Ni2Al2Se5 (P-3m1)

The starting structure is a calculated one from the Alexandria database (agm002133523).

Method
The geometry is from r2SCAN+rVV10 (our DFT code, 500 eV cutoff) under symmetry constraints. Single-point runs followed with the hybrid HSE06 (our DFT code). Values from rVV10 (our DFT code) follow a separate relaxation.

Computing times, on virtual CPUs of a shared AMD EPYC server
Method | k-points | One run
r2SCAN+rVV10 (our DFT code) | 10×10×2 | 40 s on 1 CPU
r2SCAN+rVV10 (VASP) | 10×10×2 | not given
rVV10 (our DFT code) | 10×10×2 | 25 s on 1 CPU
r2SCAN (our DFT code) | 10×10×2 | 70 s on 1 CPU
SCAN+rVV10 (VASP) | 10×10×2 | not given
HSE06 (our DFT code) | 10×10×2 | 36 s on 6 CPUs
PBEsol+DMFT (w2dynamics) | 10×10×2 | not given
One run is the wall time to compute the 9-atom cell from scratch, at fixed geometry with those k-points, plus any analysis of its bands, orbitals and charges, which differs between methods. DMFT's k-points and times are for primitive cells, which can have fewer atoms, and one run covers its bands and all the iterations of its loop.

The properties listed below are for a state without spin. A further run found that under rVV10 a magnetic state lies lower, so the missing moment comes from the set-up and isn't that functional's prediction. Bulk Ni2Al2Se5 was computed without spin, since parallel spins gain little or nothing in it. At its relaxed geometry under rVV10, an antiparallel start keeps its moments and ends about 25 meV per magnetic atom lower, so the moment, gap and stability given are not the ground state's. HSE06 tends to make a metal's bands too wide and its moments too large, so a GGA is often nearer to measurement. The density of states is a broadened average over interpolated bands, and can be 20% or more from the value at the Fermi level itself. The k-mesh alone can make changes of about 3% in the density of states, so its trend here is hardly resolved.

Structure
The crystal is trigonal (P-3m1). Its primitive cell in JSON:
{"lattice_angstrom": [[3.6945, 0.0, 0.0], [-1.8472, 3.1995, 0.0], [0.0, 0.0, 15.435]], "species": ["Al", "Al", "Ni", "Ni", "Se", "Se", "Se", "Se", "Se"], "fractional": [[0.3333, 0.6667, 0.6835], [0.6667, 0.3333, 0.3165], [0.3333, 0.6667, 0.0949], [0.6667, 0.3333, 0.9051], [0.0, 0.0, 0.0], [0.3333, 0.6667, 0.3906], [0.6667, 0.3333, 0.6094], [0.3333, 0.6667, 0.8348], [0.6667, 0.3333, 0.1652]]}

Stability
At 0 K, rVV10 finds no imaginary vibration at the zone centre.

Properties
Property | Method and value
Formation energy (eV/atom) | r2SCAN+rVV10 gives −0.610, rVV10 gives −0.495
Volume per atom (Å³) | r2SCAN+rVV10 gives 20.27, rVV10 gives 21.31
Bulk modulus (GPa) | rVV10 gives 45
Density of states at E_F (states/eV per atom) | r2SCAN+rVV10 gives 0.38, HSE06 gives 0.30, rVV10 gives 0.46

It has no band gap in r2SCAN+rVV10, and the states at the Fermi level are mainly Ni d and Se p. It has none in HSE06 either. The hybrid HSE12 in the program VASP has no result, as it failed a test of convergence. Dynamical mean-field theory (PBEsol+DMFT in w2dynamics; U = 8.5 eV and J = 0.93 eV on Ni d; a static U of 3 eV on Se p) describes the paramagnet at 600 K. Such results depend on U and J, and some true Mott insulators stay metals. The paramagnet is a Fermi liquid. It has a mass enhancement of 1.6 and no large unscreened d moment.